Relaxed structures: ZrPd6Zn

One point defect at a time was put into ZrPd6Zn: Zn vacancy; Zr vacancy; Pd vacancy (site 2 of 2). The perfect cell has 32 atoms. Its lattice was held, and the atoms relaxed.

ZrPd6Zn (P4/mmm), relaxed in r2SCAN:
{"group": "P4/mmm", "cell": {"a": 5.612, "c": 3.889}, "sites": [["Pd", "2f", 0, 0.5, 0], ["Pd", "4k", 0.254, 0.254, 0.5], ["Zn", "1c", 0.5, 0.5, 0], ["Zr", "1a", 0, 0, 0]]}

ZrPd6Zn (P4/mmm), relaxed in PBEsol:
{"group": "P4/mmm", "cell": {"a": 5.562, "c": 3.871}, "sites": [["Pd", "2f", 0, 0.5, 0], ["Pd", "4k", 0.2538, 0.2538, 0.5], ["Zn", "1c", 0.5, 0.5, 0], ["Zr", "1a", 0, 0, 0]]}

ZrPd6Zn (P4/mmm), relaxed in r2SCAN+D3(BJ):
{"group": "P4/mmm", "cell": {"a": 5.576, "c": 3.869}, "sites": [["Pd", "2f", 0, 0.5, 0], ["Pd", "4k", 0.2541, 0.2541, 0.5], ["Zn", "1c", 0.5, 0.5, 0], ["Zr", "1a", 0, 0, 0]]}

A neutral Zn vacancy in ZrPd6Zn (P4/mmm), 32-atom cell, relaxed in r2SCAN:
{"group": "I4/mmm", "cell": {"a": 7.937, "c": 15.555}, "sites": [["Pd", "8f", 0.25, 0.25, 0.25], ["Pd", "8h", 0.2455, 0.2455, 0.5], ["Pd", "16n", 0, 0.2456, 0.3738], ["Pd", "16n", 0, 0.2458, 0.1238], ["Zn", "2b", 0, 0, 0.5], ["Zn", "4e", 0, 0, 0.248], ["Zr", "4c", 0, 0.5, 0], ["Zr", "4d", 0, 0.5, 0.25]]}

A neutral Zn vacancy in ZrPd6Zn (P4/mmm), 32-atom cell, relaxed in PBEsol:
{"group": "I4/mmm", "cell": {"a": 7.866, "c": 15.483}, "sites": [["Pd", "8f", 0.25, 0.25, 0.25], ["Pd", "8h", 0.2467, 0.2467, 0.5], ["Pd", "16n", 0, 0.2455, 0.1238], ["Pd", "16n", 0, 0.2459, 0.374], ["Zn", "2b", 0, 0, 0.5], ["Zn", "4e", 0, 0, 0.2483], ["Zr", "4c", 0, 0.5, 0], ["Zr", "4d", 0, 0.5, 0.25]]}

A neutral Zn vacancy in ZrPd6Zn (P4/mmm), 32-atom cell, relaxed in r2SCAN+D3(BJ):
{"group": "I4/mmm", "cell": {"a": 7.886, "c": 15.475}, "sites": [["Pd", "8f", 0.25, 0.25, 0.25], ["Pd", "8h", 0.2463, 0.2463, 0.5], ["Pd", "16n", 0, 0.2451, 0.1236], ["Pd", "16n", 0, 0.2455, 0.3739], ["Zn", "2b", 0, 0, 0.5], ["Zn", "4e", 0, 0, 0.2481], ["Zr", "4c", 0, 0.5, 0], ["Zr", "4d", 0, 0.5, 0.25]]}

A neutral Zr vacancy in ZrPd6Zn (P4/mmm), 32-atom cell, relaxed in r2SCAN:
{"group": "I4/mmm", "cell": {"a": 7.937, "c": 15.555}, "sites": [["Pd", "8f", 0.25, 0.25, 0.25], ["Pd", "8h", 0.2449, 0.2449, 0], ["Pd", "16n", 0, 0.2534, 0.1256], ["Pd", "16n", 0, 0.2546, 0.3762], ["Zn", "4c", 0, 0.5, 0], ["Zn", "4d", 0, 0.5, 0.25], ["Zr", "2b", 0, 0, 0.5], ["Zr", "4e", 0, 0, 0.2493]]}

A neutral Zr vacancy in ZrPd6Zn (P4/mmm), 32-atom cell, relaxed in PBEsol:
{"group": "I4/mmm", "cell": {"a": 7.866, "c": 15.483}, "sites": [["Pd", "8f", 0.25, 0.25, 0.25], ["Pd", "8h", 0.2447, 0.2447, 0], ["Pd", "16n", 0, 0.2524, 0.1251], ["Pd", "16n", 0, 0.2548, 0.3761], ["Zn", "4c", 0, 0.5, 0], ["Zn", "4d", 0, 0.5, 0.25], ["Zr", "2b", 0, 0, 0.5], ["Zr", "4e", 0, 0, 0.2495]]}

A neutral Zr vacancy in ZrPd6Zn (P4/mmm), 32-atom cell, relaxed in r2SCAN+D3(BJ):
{"group": "I4/mmm", "cell": {"a": 7.886, "c": 15.475}, "sites": [["Pd", "8f", 0.25, 0.25, 0.25], ["Pd", "8h", 0.2443, 0.2443, 0], ["Pd", "16n", 0, 0.2526, 0.1252], ["Pd", "16n", 0, 0.2551, 0.3763], ["Zn", "4c", 0, 0.5, 0], ["Zn", "4d", 0, 0.5, 0.25], ["Zr", "2b", 0, 0, 0.5], ["Zr", "4e", 0, 0, 0.2496]]}

A neutral Pd vacancy (site 2 of 2) in ZrPd6Zn (P4/mmm), 32-atom cell, relaxed in r2SCAN:
{"group": "Imm2", "cell": {"a": 7.937, "b": 15.555, "c": 7.937}, "sites": [["Pd", "2a", 0, 0, 0.2514], ["Pd", "2a", 0, 0, 0.7466], ["Pd", "2b", 0, 0.5, 0.7481], ["Pd", "4c", 0.2392, 0.5, 0.4963], ["Pd", "4c", 0.2481, 0, 0.5014], ["Pd", "4d", 0, 0.2495, 0.7489], ["Pd", "4d", 0, 0.2496, 0.2549], ["Pd", "8e", 0.2432, 0.3772, 0.249], ["Pd", "8e", 0.2461, 0.2501, 0.5006], ["Pd", "8e", 0.2489, 0.3753, 0.7494], ["Zn", "4d", 0, 0.1252, 0.5004], ["Zn", "4d", 0, 0.3757, 0.4963], ["Zr", "4d", 0, 0.1244, 0.0005], ["Zr", "4d", 0, 0.3756, 0.0034]]}

A neutral Pd vacancy (site 2 of 2) in ZrPd6Zn (P4/mmm), 32-atom cell, relaxed in PBEsol:
{"group": "Imm2", "cell": {"a": 7.866, "b": 15.483, "c": 7.866}, "sites": [["Pd", "2a", 0, 0, 0.7486], ["Pd", "2b", 0, 0.5, 0.2511], ["Pd", "2b", 0, 0.5, 0.747], ["Pd", "4c", 0.2391, 0, 0.4958], ["Pd", "4c", 0.2476, 0.5, 0.5018], ["Pd", "4d", 0, 0.2495, 0.7489], ["Pd", "4d", 0, 0.2505, 0.2545], ["Pd", "8e", 0.245, 0.1233, 0.2491], ["Pd", "8e", 0.2464, 0.2499, 0.5005], ["Pd", "8e", 0.2489, 0.1245, 0.7495], ["Zn", "4d", 0, 0.1241, 0.4956], ["Zn", "4d", 0, 0.3747, 0.5007], ["Zr", "4d", 0, 0.1238, 0.0043], ["Zr", "4d", 0, 0.3757, 0.0001]]}

A neutral Pd vacancy (site 2 of 2) in ZrPd6Zn (P4/mmm), 32-atom cell, relaxed in r2SCAN+D3(BJ):
{"group": "Imm2", "cell": {"a": 7.886, "b": 15.475, "c": 7.886}, "sites": [["Pd", "2a", 0, 0, 0.7481], ["Pd", "2b", 0, 0.5, 0.2515], ["Pd", "2b", 0, 0.5, 0.7466], ["Pd", "4c", 0.2379, 0, 0.4956], ["Pd", "4c", 0.2479, 0.5, 0.5016], ["Pd", "4d", 0, 0.2506, 0.7487], ["Pd", "4d", 0, 0.2507, 0.255], ["Pd", "8e", 0.2428, 0.1227, 0.2492], ["Pd", "8e", 0.2459, 0.2499, 0.5006], ["Pd", "8e", 0.2487, 0.1246, 0.7493], ["Zn", "4d", 0, 0.1242, 0.496], ["Zn", "4d", 0, 0.3748, 0.5006], ["Zr", "4d", 0, 0.124, 0.0041], ["Zr", "4d", 0, 0.3757, 0.0003]]}
